Relaxed structures: NaCl

Films of NaCl with (110) faces were cut to different thicknesses. Each has the bulk's composition, and bare surfaces. The in-plane lattice was held at the bulk's, and all atoms relaxed.

The (110) surface of NaCl (Fm-3m), 4.0 Å film, relaxed in PBEsol (Quantum ESPRESSO):
4
Lattice="5.6106 0 0 0 3.9673 0 0 0 14.9779" pbc="T T F"
Cl 0 1.984 6.462
Na 2.805 1.984 6.78
Na 0 0 8.197
Cl 2.805 0 8.516

The (110) surface of NaCl (Fm-3m), 9.9 Å film, relaxed in PBEsol (Quantum ESPRESSO):
10
Lattice="5.6106 0 0 0 3.9673 0 0 0 20.9118" pbc="T T F"
Cl 0 1.984 6.492
Na 2.805 1.984 6.657
Na 0 0 8.4
Cl 2.805 0 8.478
Cl 0 1.984 10.456
Na 2.805 1.984 10.456
Cl 2.805 0 12.434
Na 0 0 12.511
Na 2.805 1.984 14.255
Cl 0 1.984 14.419

The (110) surface of NaCl (Fm-3m), 15.8 Å film, relaxed in PBEsol (Quantum ESPRESSO):
16
Lattice="5.6106 0 0 0 3.9673 0 0 0 26.8456" pbc="T T F"
Cl 0 1.984 6.47
Na 2.805 1.984 6.659
Na 0 0 8.365
Cl 2.805 0 8.479
Cl 0 1.984 10.428
Na 2.805 1.984 10.49
Na 0 0 12.403
Cl 2.805 0 12.447
Cl 0 1.984 14.399
Na 2.805 1.984 14.443
Na 0 0 16.355
Cl 2.805 0 16.418
Cl 0 1.984 18.366
Na 2.805 1.984 18.481
Na 0 0 20.187
Cl 2.805 0 20.375

The (110) surface of NaCl (Fm-3m), 21.8 Å film, relaxed in PBEsol (Quantum ESPRESSO):
22
Lattice="5.6106 0 0 0 3.9673 0 0 0 32.7795" pbc="T T F"
Cl 0 1.984 6.467
Na 2.805 1.984 6.651
Na 0 0 8.363
Cl 2.805 0 8.47
Cl 0 1.984 10.425
Na 2.805 1.984 10.477
Na 0 0 12.404
Cl 2.805 0 12.432
Cl 0 1.984 14.402
Na 2.805 1.984 14.414
Na 0 0 16.39
Cl 2.805 0 16.39
Cl 0 1.984 18.377
Na 2.805 1.984 18.366
Cl 2.805 0 20.348
Na 0 0 20.375
Na 2.805 1.984 22.302
Cl 0 1.984 22.354
Cl 2.805 0 24.309
Na 0 0 24.417
Na 2.805 1.984 26.129
Cl 0 1.984 26.313
